Trigonal PbHgTe2 from first principles

PbHgTe2 was modelled from PbCdTe2 (P3m1; itself made from CdTe by substitution) by replacing Cd by Hg.

The geometry is from PBE (VASP, 450 eV cutoff) under symmetry constraints. Single-point runs followed with the hybrid HSE06@PBE (GPAW) and LAK (VASP). Values from the machine-learned potential MACE-MPA-0+D3(BJ) follow a separate relaxation.

Computing times, on virtual CPUs of a shared server
Method | k-points | One run
PBE (VASP) | 8×8×4 | not given
LAK (VASP) | 8×8×4 | not given
HSE06@PBE (GPAW) | 4×4×2 | 54 s on 2 CPUs
MACE-MPA-0+D3(BJ) | n/a | under 1 s on 1 CPU
One run is the wall time to compute the 4-atom cell from scratch, at fixed geometry with those k-points, plus any analysis of its bands, orbitals and charges, which differs between methods.

A machine-learned potential finds that this structure, once disturbed, distorts and gains at least 52 meV per atom. The HSE06@PBE k-mesh misses a band edge, which was reached by a step of 0.24 eV along the PBE bands. Spin-orbit coupling is left out of the properties listed below, though the crystal holds Hg, Pb and Te.

The crystal is trigonal, P3m1 (No. 156), with a = 4.695 Å, c = 8.896 Å. Its sites are Hg 1a (0, 0, 0.002); Te 1a (0, 0, 0.339), 1b (1/3, 2/3, 0.902); Pb 1b (1/3, 2/3, 0.508). Hg has 4 Te at 2.85 to 3.00 Å.

Property | PBE | HSE06@PBE | MACE-MPA-0+D3(BJ) | LAK
Band gap (eV) | 0.26 | 0.73 | n/a | 0.45
Formation energy (eV/atom) | −0.178 | n/a | −0.085 | n/a
Volume per atom (Å³) | 42.45 | n/a | 40.69 | n/a

At 0 K, MACE-MPA-0+D3(BJ) finds a vibration that is very soft or unstable.